Lu2GeSiO7 (Pm)

This crystal was built from Y2GeSiO7 (Pm; itself made from Y2Si2O7 by substitution) by replacing Y by Lu.

VASP relaxed the cell in PBE, with PBE PAW potentials (O, Si, Ge_d, Lu_3), a 520 eV cutoff, Gaussian smearing of 0.02 eV. That geometry also served for the hybrid HSE06@PBE (GPAW). A copy was also relaxed with the machine-learned potential SevenNet-0.

Computing times, on virtual CPUs of a shared server
Method | k-points | One run
PBE (VASP) | 4×3×3 | not given
r2SCAN (VASP) | 4×3×3 | not given
HSE06@PBE (GPAW) | 3×2×2 | 7 min on 8 CPUs
SevenNet-0 | n/a | under 1 s on 1 CPU
One run is the wall time to compute the 22-atom cell from scratch, at fixed geometry with those k-points, plus any analysis of its bands, orbitals and charges, which differs between methods.

PBE (VASP): With the Lu_3 pseudopotential, Lu's bonds to O and F come out up to about 1% shorter than in all-electron runs with the same functional, and volumes up to 4% smaller.

The crystal is monoclinic, Pm (No. 6), with a = 5.154 Å, b = 7.946 Å, c = 7.389 Å, β = 110.2°. Its sites are O 2c (0.264, 0.319, 0.972), 2c (0.751, 0.169, 0.025), 2c (0.242, 0.327, 0.399), 1a (0.820, 0, 0.324), 2c (0.752, 0.188, 0.595), 1b (0.747, 1/2, 0.309), 1a (0.283, 0, 0.696), 1b (0.716, 1/2, 0.818), 1b (0.168, 1/2, 0.662), 1a (0.254, 0, 0.189); Si 1b (0.082, 1/2, 0.419), 1a (0.918, 0, 0.126); Ge 1b (0.072, 1/2, 0.878), 1a (0.924, 0, 0.587); Lu 2c (0.476, 0.261, 0.751), 2c (0.522, 0.239, 0.254).

Band gap (eV): PBE gives 4.00, HSE06@PBE gives 5.84
Formation energy (eV/atom): PBE gives −2.933, SevenNet-0 gives −2.972
Volume per atom (Å³): PBE gives 12.90, SevenNet-0 gives 12.93
Bulk modulus (GPa): SevenNet-0 gives 105
Harmonic-mean electron mass (m_e): PBE gives 0.462

In PBE the gap is indirect; the valence edge is mainly O p.

At 0 K, SevenNet-0 finds no imaginary vibration in a supercell of 44 atoms.